Computed properties of InVO3 (Pnma)

InVO3 was modelled from InCrO3 (Pnma) by replacing Cr by V.

How was it computed?
We optimised the atoms and lattice with plane-wave PBEsol, keeping the symmetry. For comparison we relaxed it with the machine-learned potential PET-OMat-S.

Computing times, on virtual CPUs of a shared Intel Xeon (Granite Rapids) server
Method | k-points | One run
PBEsol | 6×4×6 | 2.7 min on 4 CPUs
HSE06 | 3×2×3 | 9.4 min on 4 CPUs
PET-OMat-S | n/a | under 1 s on 1 CPU
One run is the wall time to compute the 20-atom cell from scratch, at fixed geometry with those k-points, plus any analysis of its bands, orbitals and charges, which differs between methods.

The density of states is a broadened average over interpolated bands, and can be 20% or more from the value at the Fermi level itself. PBEsol often misses the gap of magnetic compounds like this one. Bulk InVO3 was computed with parallel spins. At its relaxed geometry under PBEsol, the lower of two antiparallel starts ends about 20 meV per magnetic atom higher, and no other order was tried.

Where are the atoms?
The crystal is orthorhombic (Pnma). Its primitive cell in extended XYZ format, in Å:
20
Lattice="5.3433 0 0 0 7.6414 0 0 0 5.2169" pbc="T T T"
O 2.973 1.91 1.979
O 0.301 1.91 0.629
O 5.042 5.731 4.588
O 2.371 5.731 3.238
O 4.308 4.305 1.61
O 4.308 7.157 1.61
O 1.637 4.305 0.999
O 1.637 7.157 0.999
O 3.707 0.484 4.218
O 3.707 3.336 4.218
O 1.035 0.484 3.607
O 1.035 3.336 3.607
V 0 0 0
V 0 3.821 0
V 2.672 0 2.608
V 2.672 3.821 2.608
In 0.296 5.731 2.53
In 2.968 5.731 0.078
In 2.376 1.91 5.139
In 5.047 1.91 2.687

What does the calculation predict?
Formation energy (eV/atom): PBEsol gives −1.904
Spin moment per atom (μB): PBEsol gives 0.39
Volume per atom (Å³): PBEsol gives 10.65, PET-OMat-S gives 11.41
Bulk modulus (GPa): PET-OMat-S gives 175
Density of states within 0.4 eV of E_F (states/eV per atom): PBEsol gives 0.49

It has no band gap in PBEsol, and the states at the Fermi level are mainly V d.

What is known of its stability?
At 0 K, PET-OMat-S finds it unstable, with imaginary vibration at the zone centre (down to 28i cm⁻¹).